Relaxed structures: Nb2Ru2Au

One point defect at a time was put into Nb2Ru2Au: Ru-on-Nb antisite; Au vacancy; Nb-on-Au antisite. The perfect cell has 30 atoms. Its lattice was held, and the atoms relaxed.

Nb2Ru2Au (P4/mbm), relaxed in r2SCAN:
{"group": "P4/mbm", "cell": {"a": 7.355, "c": 3.045}, "sites": [["Au", "2b", 0, 0, 0.5], ["Nb", "4g", 0.1619, 0.6619, 0], ["Ru", "4h", 0.1373, 0.3627, 0.5]]}

Nb2Ru2Au (P4/mbm), relaxed in PBEsol:
{"group": "P4/mbm", "cell": {"a": 7.308, "c": 3.02}, "sites": [["Au", "2b", 0, 0, 0.5], ["Nb", "4g", 0.1624, 0.6624, 0], ["Ru", "4h", 0.1373, 0.3627, 0.5]]}

A neutral Ru-on-Nb antisite in Nb2Ru2Au (P4/mbm), 30-atom cell, relaxed in r2SCAN:
{"group": "Amm2", "cell": {"a": 9.136, "b": 10.402, "c": 10.402}, "sites": [["Au", "4e", 0.5, 0.2494, 0.2501], ["Au", "8f", 0.1672, 0.2497, 0.7508], ["Nb", "2a", 0, 0, 0.3359], ["Nb", "4c", 0.3266, 0, 0.6615], ["Nb", "4c", 0.335, 0, 0.338], ["Nb", "4d", 0, 0.1619, 0.0016], ["Nb", "8f", 0.3326, 0.1622, 0.9977], ["Ru", "2a", 0, 0, 0.6603], ["Ru", "2b", 0.5, 0, 0.1361], ["Ru", "2b", 0.5, 0, 0.8605], ["Ru", "4c", 0.1621, 0, 0.8651], ["Ru", "4c", 0.1675, 0, 0.1379], ["Ru", "4e", 0.5, 0.1364, 0.5017], ["Ru", "8f", 0.1634, 0.1366, 0.5003]]}

A neutral Ru-on-Nb antisite in Nb2Ru2Au (P4/mbm), 30-atom cell, relaxed in PBEsol:
{"group": "Amm2", "cell": {"a": 9.059, "b": 10.336, "c": 10.336}, "sites": [["Au", "4e", 0.5, 0.2494, 0.2501], ["Au", "8f", 0.167, 0.2499, 0.7508], ["Nb", "2a", 0, 0, 0.3343], ["Nb", "4c", 0.327, 0, 0.6623], ["Nb", "4c", 0.3346, 0, 0.3375], ["Nb", "4d", 0, 0.1625, 0.0012], ["Nb", "8f", 0.3326, 0.163, 0.998], ["Ru", "2a", 0, 0, 0.6609], ["Ru", "2b", 0.5, 0, 0.136], ["Ru", "2b", 0.5, 0, 0.861], ["Ru", "4c", 0.1622, 0, 0.8649], ["Ru", "4c", 0.1678, 0, 0.1374], ["Ru", "4e", 0.5, 0.1362, 0.5018], ["Ru", "8f", 0.1632, 0.1361, 0.5004]]}

A neutral Au vacancy in Nb2Ru2Au (P4/mbm), 30-atom cell, relaxed in r2SCAN:
{"group": "P4/m", "cell": {"a": 7.355, "c": 9.136}, "sites": [["Au", "1c", 0.5, 0.5, 0], ["Au", "2g", 0, 0, 0.3142], ["Au", "2h", 0.5, 0.5, 0.3341], ["Nb", "4k", 0.1621, 0.6622, 0.5], ["Nb", "8l", 0.1688, 0.6513, 0.167], ["Ru", "4j", 0.1285, 0.3529, 0], ["Ru", "8l", 0.1334, 0.3579, 0.332]]}

A neutral Au vacancy in Nb2Ru2Au (P4/mbm), 30-atom cell, relaxed in PBEsol:
{"group": "P4/m", "cell": {"a": 7.308, "c": 9.059}, "sites": [["Au", "1c", 0.5, 0.5, 0], ["Au", "2g", 0, 0, 0.3127], ["Au", "2h", 0.5, 0.5, 0.3347], ["Nb", "4k", 0.1625, 0.6632, 0.5], ["Nb", "8l", 0.1707, 0.6509, 0.1671], ["Ru", "4j", 0.1273, 0.3516, 0], ["Ru", "8l", 0.1329, 0.3577, 0.3321]]}

A neutral Nb-on-Au antisite in Nb2Ru2Au (P4/mbm), 30-atom cell, relaxed in r2SCAN:
{"group": "P4/m", "cell": {"a": 7.355, "c": 9.136}, "sites": [["Au", "1c", 0.5, 0.5, 0], ["Au", "2g", 0, 0, 0.3148], ["Au", "2h", 0.5, 0.5, 0.3344], ["Nb", "1a", 0, 0, 0], ["Nb", "4k", 0.1611, 0.6621, 0.5], ["Nb", "8l", 0.1746, 0.6514, 0.1694], ["Ru", "4j", 0.1254, 0.3506, 0], ["Ru", "8l", 0.1345, 0.36, 0.3337]]}

A neutral Nb-on-Au antisite in Nb2Ru2Au (P4/mbm), 30-atom cell, relaxed in PBEsol:
{"group": "P4/m", "cell": {"a": 7.308, "c": 9.059}, "sites": [["Au", "1c", 0.5, 0.5, 0], ["Au", "2g", 0, 0, 0.3182], ["Au", "2h", 0.5, 0.5, 0.3353], ["Nb", "1a", 0, 0, 0], ["Nb", "4k", 0.1606, 0.6642, 0.5], ["Nb", "8l", 0.1754, 0.652, 0.1691], ["Ru", "4j", 0.1252, 0.3514, 0], ["Ru", "8l", 0.1341, 0.3605, 0.3336]]}
